Tetragonal InAsAl2N4 from first principles

This crystal was built from InGaAl2N4 (P-42m; itself made from GaAl3N4 by substitution) by replacing Ga by As.

Structure relaxed by PBEsol in our DFT code. Relaxed separately: the machine-learned potential SevenNet-0 and PW91 (VASP).

Computing times, on virtual CPUs of a shared Intel Xeon (Granite Rapids) server
Method | k-points | One run
PBEsol (our DFT code) | 9×9×9 | 56 s on 1 CPU
PW91 (VASP) | 9×9×9 | not given
r2SCAN (our DFT code) | 9×9×9 | 56 s on 1 CPU
HSE06 (our DFT code) | 5×5×5 | 3.4 min on 1 CPU
SevenNet-0 | n/a | under 1 s on 1 CPU
One run is the wall time to compute the 8-atom cell from scratch, at fixed geometry with those k-points, plus any analysis of its bands, orbitals and charges, which differs between methods.

A machine-learned potential finds that this structure, once disturbed, distorts and gains at least 76 meV per atom. The density of states is a broadened average over interpolated bands, and can be 20% or more from the value at the Fermi level itself.

The crystal is tetragonal, P-42m (No. 111), with a = 4.616 Å, c = 4.771 Å. Its sites are N 4n (0.248, 0.248, 0.289); Al 2f (0, 1/2, 1/2); As 1a (0, 0, 0); In 1d (1/2, 1/2, 0).

Property | Method and value
Formation energy (eV/atom) | PBEsol gives −0.365, SevenNet-0 gives −0.439
Volume per atom (Å³) | PBEsol gives 12.70, SevenNet-0 gives 12.90, PW91 gives 13.07
Density of states at E_F (states/eV per atom) | PBEsol gives 0.14, PW91 gives 0.11
Highest phonon at Γ (cm⁻¹) | PBEsol gives 639, SevenNet-0 gives 630

It has no band gap in PBEsol. In VASP, PBEsol gives a formation energy of −0.407 eV/atom.

At 0 K, PBEsol finds it unstable against strain.